Relaxed structures: PbBi2TiO6

In PbBi2TiO6 at 6 GPa, every Ti atom was replaced by Zr, Ru, Sn or Hf. Each began in the structure of PbBi2TiO6, and the atoms and the lattice relaxed at 6 GPa within its symmetry.

PbBi2ZrO6 (R32), at 6 GPa, relaxed in r2SCAN (VASP):
{"group": "R32", "cell": {"a": 6.113, "c": 14.367}, "sites": [["Bi", "6c", 0, 0, 0.2513], ["O", "9d", 0, 0.3174, 0], ["O", "9e", 0, 0.6071, 0.5], ["Pb", "3b", 0, 0, 0.5], ["Zr", "3a", 0, 0, 0]]}

PbBi2ZrO6 (R32), at 6 GPa, relaxed in PBE (GPAW):
{"group": "R32", "cell": {"a": 6.128, "c": 14.621}, "sites": [["Bi", "6c", 0, 0, 0.2504], ["O", "9d", 0, 0.316, 0], ["O", "9e", 0, 0.6083, 0.5], ["Pb", "3b", 0, 0, 0.5], ["Zr", "3a", 0, 0, 0]]}

PbBi2RuO6 (R32), at 6 GPa, spin-polarized, relaxed in r2SCAN (VASP):
{"group": "R32", "cell": {"a": 6.116, "c": 14.521}, "sites": [["Bi", "6c", 0, 0, 0.2386], ["O", "9d", 0, 0.2937, 0], ["O", "9e", 0, 0.6183, 0.5], ["Pb", "3b", 0, 0, 0.5], ["Ru", "3a", 0, 0, 0]]}

PbBi2RuO6 (R32), at 6 GPa, spin-polarized, relaxed in PBE (GPAW):
{"group": "R32", "cell": {"a": 6.169, "c": 14.641}, "sites": [["Bi", "6c", 0, 0, 0.2365], ["O", "9d", 0, 0.2906, 0], ["O", "9e", 0, 0.6219, 0.5], ["Pb", "3b", 0, 0, 0.5], ["Ru", "3a", 0, 0, 0]]}

PbBi2SnO6 (R32), at 6 GPa, relaxed in r2SCAN (VASP):
{"group": "R32", "cell": {"a": 6.067, "c": 14.785}, "sites": [["Bi", "6c", 0, 0, 0.248], ["O", "9d", 0, 0.3176, 0], ["O", "9e", 0, 0.6068, 0.5], ["Pb", "3b", 0, 0, 0.5], ["Sn", "3a", 0, 0, 0]]}

PbBi2SnO6 (R32), at 6 GPa, relaxed in PBE (GPAW):
{"group": "R32", "cell": {"a": 6.086, "c": 15.067}, "sites": [["Bi", "6c", 0, 0, 0.2469], ["O", "9d", 0, 0.3187, 0], ["O", "9e", 0, 0.6083, 0.5], ["Pb", "3b", 0, 0, 0.5], ["Sn", "3a", 0, 0, 0]]}

PbBi2HfO6 (R32), at 6 GPa, relaxed in r2SCAN (VASP):
{"group": "R32", "cell": {"a": 6.102, "c": 14.336}, "sites": [["Bi", "6c", 0, 0, 0.252], ["Hf", "3a", 0, 0, 0], ["O", "9d", 0, 0.3149, 0], ["O", "9e", 0, 0.6065, 0.5], ["Pb", "3b", 0, 0, 0.5]]}

PbBi2HfO6 (R32), at 6 GPa, relaxed in PBE (GPAW):
{"group": "R32", "cell": {"a": 6.135, "c": 14.554}, "sites": [["Bi", "6c", 0, 0, 0.251], ["Hf", "3a", 0, 0, 0], ["O", "9d", 0, 0.3177, 0], ["O", "9e", 0, 0.6081, 0.5], ["Pb", "3b", 0, 0, 0.5]]}
